Relaxed structures: La2Ti2SiO9

In La2Ti2SiO9, one Ti atom in 4 (site 1 of 2) was replaced by V, In or Bi. All runs used one cell of 28 atoms, in which the atoms and the lattice relaxed.

V substituting for Ti (site 1 of 2) in La2Ti2SiO9 (C2/m), 1 in 4, spin-polarized, relaxed in r2SCAN (VASP):
28
Lattice="0 5.7117 0 2.7449 0 -7.1989 -8.4645 -2.8559 -0.0009" pbc="T T T"
O -3.835 -1.373 -7.113
O -3.756 1.406 -7.107
Si -0.048 2.858 -7.056
O -1.785 -0.072 -6.235
O -5.763 0 -5.865
O -5.802 2.867 -5.905
O -0.515 2.817 -5.517
La 0.121 0.009 -5.001
La -2.982 2.871 -4.996
Ti -5.578 0.001 -4.003
O -4.313 -1.363 -3.72
O -4.329 1.379 -3.715
O 1.372 1.59 -3.599
O 1.372 4.131 -3.599
O -1.406 1.493 -3.48
O -1.391 4.235 -3.485
Ti -0.141 2.857 -3.196
La -2.738 0.015 -2.203
La -5.841 2.864 -2.199
O -5.205 -0.039 -1.683
O 0.082 0.011 -1.294
O 0.044 2.856 -1.335
O -3.934 2.784 -0.965
Si -5.671 0.002 -0.144
O -1.884 1.483 -0.086
O -1.963 4.262 -0.093
V 0 1.389 0
Ti 0 4.36 0

V substituting for Ti (site 1 of 2) in La2Ti2SiO9 (C2/m), 1 in 4, spin-polarized, relaxed in PBEsol (VASP):
28
Lattice="0 5.658 0 2.7317 0 -7.1526 -8.4395 -2.829 -0.0069" pbc="T T T"
O -3.811 -1.398 -7.063
O -3.755 1.406 -7.056
Si -0.052 2.824 -7.013
O -1.769 -0.072 -6.193
O -5.795 2.855 -5.858
O -5.756 -0.015 -5.834
O -0.507 2.789 -5.46
La 0.124 0.017 -4.972
La -2.965 2.85 -4.966
Ti -5.562 0.006 -3.975
O -4.297 -1.354 -3.696
O -4.313 1.378 -3.692
O 1.366 1.571 -3.576
O 1.366 4.106 -3.576
O -1.411 1.475 -3.464
O -1.395 4.207 -3.467
Ti -0.146 2.835 -3.184
La -2.743 0.021 -2.193
La -5.832 2.846 -2.187
O -5.201 -0.04 -1.699
O 0.088 0.026 -1.302
O 0.048 2.814 -1.325
O -3.939 2.757 -0.966
Si -5.656 -0.005 -0.147
O -1.897 1.431 -0.096
O -1.953 4.235 -0.104
V 0 1.372 0
Ti 0 4.326 0

In substituting for Ti (site 1 of 2) in La2Ti2SiO9 (C2/m), 1 in 4, spin-polarized, relaxed in r2SCAN (VASP):
28
Lattice="0 5.8807 0 2.8078 0 -7.0985 -8.5837 -2.9404 0.0269" pbc="T T T"
O -3.655 -1.443 -6.981
O -3.807 1.381 -6.994
Si -0.063 2.945 -6.952
O -1.726 0.116 -6.151
O -5.826 0.091 -5.67
O -5.83 2.806 -5.713
O -0.528 2.994 -5.399
La 0.14 -0.028 -4.922
La -3.044 2.896 -4.924
Ti -5.635 -0.013 -3.821
O -4.379 -1.409 -3.661
O -4.365 1.412 -3.632
O 1.404 1.645 -3.549
O 1.404 4.229 -3.549
O -1.397 1.531 -3.41
O -1.411 4.353 -3.439
Ti -0.141 2.927 -3.251
La -2.732 -0.045 -2.148
La -5.916 2.912 -2.15
O -5.247 0.054 -1.673
O 0.054 -0.134 -1.359
O 0.05 3.031 -1.401
O -4.05 3.056 -0.921
Si -5.713 0.004 -0.12
O -2.121 1.497 -0.091
O -1.969 4.321 -0.078
In 0 1.475 0
Ti 0 4.441 0

In substituting for Ti (site 1 of 2) in La2Ti2SiO9 (C2/m), 1 in 4, spin-polarized, relaxed in PBEsol (VASP):
28
Lattice="0 5.8442 0 2.79 0 -7.101 -8.5146 -2.9221 0.0327" pbc="T T T"
O -3.604 -1.451 -6.959
O -3.766 1.403 -7.001
Si -0.065 2.933 -6.965
O -1.71 0.152 -6.108
O -5.756 0.104 -5.663
O -5.798 2.792 -5.681
O -0.536 2.974 -5.404
La 0.168 -0.046 -4.924
La -3.02 2.851 -4.897
Ti -5.591 -0.023 -3.837
O -4.339 -1.421 -3.642
O -4.31 1.383 -3.594
O 1.395 1.617 -3.55
O 1.395 4.186 -3.55
O -1.415 4.306 -3.474
O -1.386 1.501 -3.427
Ti -0.134 2.9 -3.231
La -2.704 -0.071 -2.172
La -5.893 2.876 -2.144
O -5.189 0.052 -1.664
O 0.074 -0.13 -1.387
O 0.032 3.026 -1.405
O -4.014 3.074 -0.96
Si -5.66 0.011 -0.104
O -2.121 1.471 -0.109
O -1.958 4.325 -0.068
In 0 1.473 0
Ti 0 4.483 0

Bi substituting for Ti (site 1 of 2) in La2Ti2SiO9 (C2/m), 1 in 4, spin-polarized, relaxed in r2SCAN (VASP):
28
Lattice="0 5.985 0 2.8144 0 -7.0919 -8.6059 -2.9925 0.0267" pbc="T T T"
Si -0.095 3.043 -6.967
O -3.593 -1.42 -6.896
O -3.814 1.403 -6.944
O -1.676 0.195 -6.159
O -5.861 0.134 -5.659
O -5.915 2.82 -5.687
O -0.512 3.08 -5.404
La 0.123 -0.075 -4.864
La -3.025 2.894 -4.876
Ti -5.653 -0.02 -3.777
O -4.417 -1.45 -3.663
O -4.346 1.38 -3.619
O 1.407 1.668 -3.546
O 1.407 4.26 -3.546
O -1.375 1.543 -3.402
O -1.446 4.373 -3.446
Ti -0.138 2.973 -3.289
La -2.766 -0.098 -2.19
La -5.914 2.918 -2.201
O -5.28 0.087 -1.662
O 0.069 3.127 -1.406
O 0.124 5.813 -1.379
O -4.115 3.188 -0.907
O -2.198 1.573 -0.169
Si -5.697 0.05 -0.098
O -1.977 4.396 -0.121
Bi 0 1.483 0
Ti 0 4.526 0

Bi substituting for Ti (site 1 of 2) in La2Ti2SiO9 (C2/m), 1 in 4, spin-polarized, relaxed in PBEsol (VASP):
28
Lattice="0 5.9545 0 2.7939 0 -7.0582 -8.5618 -2.9773 0.0193" pbc="T T T"
O -3.798 1.42 -6.904
Si -0.103 3.032 -6.945
O -3.571 -1.426 -6.847
O -1.656 0.213 -6.12
O -5.906 2.806 -5.652
O -5.842 0.145 -5.635
O -0.514 3.079 -5.371
La -3.007 2.875 -4.851
La 0.123 -0.096 -4.833
Ti -5.626 -0.033 -3.763
O -4.393 -1.456 -3.647
O -4.321 1.37 -3.609
O 1.397 1.645 -3.529
O 1.397 4.233 -3.529
O -1.375 1.522 -3.392
O -1.447 4.347 -3.43
Ti -0.141 2.945 -3.276
La -2.761 -0.103 -2.188
La -5.89 2.882 -2.205
O -5.254 0.102 -1.668
O 0.074 3.122 -1.404
O 0.138 5.783 -1.387
O -4.112 3.19 -0.919
O -2.197 1.552 -0.192
Si -5.665 0.055 -0.094
O -1.97 4.397 -0.135
Bi 0 1.477 0
Ti 0 4.514 0
